Relaxed structures: CuCo4AlSe8

In CuCo4AlSe8, every Co atom was replaced by Ti, Mn, Fe or Ni. Each began in the structure of CuCo4AlSe8, and the atoms and the lattice relaxed within its symmetry.

CuFe4AlSe8 (F-43m), held on the lattice of CuCo4AlSe8, spin-polarized, relaxed in PBE (VASP):
{"group": "F-43m", "cell": {"a": 10.137}, "sites": [["Al", "4d", 0.25, 0.25, 0.75], ["Cu", "4a", 0, 0, 0], ["Fe", "16e", 0.1314, 0.1314, 0.3686], ["Se", "16e", 0.1112, 0.1112, 0.6112], ["Se", "16e", 0.1353, 0.1353, 0.1353]]}
